Relaxed structures: Mg4Ta2O9

The Mg and Ta atoms of Mg4Ta2O9 were arranged in different patterns on the sites that they share. All patterns used one cell of 30 atoms with 12 of these sites, and the atoms and the lattice relaxed.

Mg4Ta2O9 (P-3c1), P-3c1 order with 50% unlike pairs, relaxed in PBEsol (VASP):
{"group": "P-3c1", "cell": {"a": 5.159, "c": 14.013}, "sites": [["Mg", "4d", "1/3", "2/3", 0.0166], ["Mg", "4d", "1/3", "2/3", 0.3094], ["O", "6f", 0, 0.2884, 0.25], ["O", "12g", 0.0294, 0.3478, 0.9154], ["Ta", "4c", 0, 0, 0.1427]]}

Mg4Ta2O9 (P-3c1), P-3c1 order with 17% unlike pairs, relaxed in PBEsol (VASP):
{"group": "P-3c1", "cell": {"a": 5.259, "c": 14.447}, "sites": [["Mg", "4c", 0, 0, 0.1627], ["Mg", "4d", "1/3", "2/3", 0.2811], ["O", "6f", 0, 0.2987, 0.75], ["O", "12g", 0.0155, 0.3718, 0.4256], ["Ta", "4d", "1/3", "2/3", 0.0171]]}
